Relaxed structures: Al

One point defect at a time was put into pure Al: C interstitial; N interstitial; O interstitial. The perfect cell has 27 atoms. Its lattice was held, and the atoms relaxed.

A neutral C interstitial in Al (Fm-3m), 27-atom cell, relaxed in r2SCAN (VASP):
{"group": "Fm-3m", "cell": {"a": 11.963}, "sites": [["Al", "4b", 0, 0, 0.5], ["Al", "24e", 0, 0, 0.1712], ["Al", "32f", 0.1681, 0.1681, 0.1681], ["Al", "48i", 0, 0.1672, 0.3328], ["C", "4a", 0, 0, 0]]}

A neutral N interstitial in Al (Fm-3m), 27-atom cell, relaxed in r2SCAN (VASP):
{"group": "F-43m", "cell": {"a": 11.963}, "sites": [["Al", "4c", 0.25, 0.25, 0.25], ["Al", "16e", 0.083, 0.083, 0.917], ["Al", "16e", 0.0891, 0.0891, 0.5891], ["Al", "24g", 0.0828, 0.25, 0.75], ["Al", "48h", 0.0839, 0.2523, 0.4161], ["N", "4b", 0, 0, 0.5]]}

A neutral N interstitial in Al (Fm-3m), 27-atom cell, relaxed in PBEsol (VASP):
{"group": "F-43m", "cell": {"a": 12.047}, "sites": [["Al", "4c", 0.25, 0.25, 0.25], ["Al", "16e", 0.0829, 0.0829, 0.9171], ["Al", "16e", 0.0892, 0.0892, 0.5892], ["Al", "24g", 0.0828, 0.25, 0.75], ["Al", "48h", 0.0839, 0.0839, 0.2479], ["N", "4b", 0, 0, 0.5]]}

A neutral O interstitial in Al (Fm-3m), 27-atom cell, relaxed in r2SCAN (VASP):
{"group": "F-43m", "cell": {"a": 11.963}, "sites": [["Al", "4d", 0.25, 0.25, 0.75], ["Al", "16e", 0.0829, 0.0829, 0.0829], ["Al", "16e", 0.0895, 0.0895, 0.4105], ["Al", "24g", 0.0833, 0.25, 0.25], ["Al", "48h", 0.0832, 0.0832, 0.7514], ["O", "4b", 0, 0, 0.5]]}
